Computed properties of ZrTiCo2P2 (P-4m2)

This crystal was built from TiCoSb (F-43m) by replacing 50% of the Ti by Zr in an ordered pattern, then replacing Sb by P.

Method
Structure relaxed by r2SCAN in our DFT code. Relaxed separately: PBEsol (VASP) and the machine-learned potential PET-OMat-S+D3(BJ).

Computing times, on virtual CPUs of a shared Intel Xeon (Granite Rapids) server
Method | k-points | One run
r2SCAN (our DFT code) | 6×6×4 | 46 s on 1 CPU
PBEsol (VASP) | 6×6×4 | not given
r2SCAN+rVV10 (our DFT code) | 6×6×4 | 23 s on 1 CPU
HSE03 (our DFT code) | 3×3×2 | 33 s on 1 CPU
G0W0@PBE (VASP) | 3×3×2 | not given
PET-OMat-S+D3(BJ) | n/a | under 1 s on 1 CPU
One run is the wall time to compute the 6-atom cell from scratch, at fixed geometry with those k-points, plus any analysis of its bands, orbitals and charges, which differs between methods.

The properties listed below are for a state with no moment on Co. The formation energy's elemental references include orthorhombic P. A static permittivity above about 25 can be sensitive to the pseudopotential for Ti. Programs then differ by 10 to 40%, and two that agree can share an error.

Properties
Band gap (eV): r2SCAN gives 1.29, PBEsol gives 1.15
Formation energy (eV/atom): r2SCAN gives −1.005, PBEsol gives −1.058, PET-OMat-S+D3(BJ) gives −1.051
Volume per atom (Å³): r2SCAN gives 14.27, PBEsol gives 14.03, PET-OMat-S+D3(BJ) gives 13.97
Mean static permittivity: r2SCAN gives 27.4, PBEsol gives 28.0
Bulk modulus (GPa): PBEsol gives 190, PET-OMat-S+D3(BJ) gives 187

In r2SCAN the gap is indirect; the valence edge is mainly Co d; the conduction edge is mainly Co d and Zr d. The hybrid PBE0 in the program VASP has no result, as it failed a test of convergence.

Stability
At 0 K, r2SCAN finds no imaginary vibration at the zone centre.

Structure
The crystal is tetragonal (P-4m2). Its primitive cell in POSCAR format:
ZrTiCo2P2
1.0
1.9629 -2.776 1.9629
1.9629 2.776 1.9629
-3.9287 0 3.9287
Zr Ti Co P
1 1 2 2
Direct
0 0 0
0.5 0.5 0.5
0 0.5 0.7368
0.5 0 0.2632
0 0 0.5
0.5 0.5 0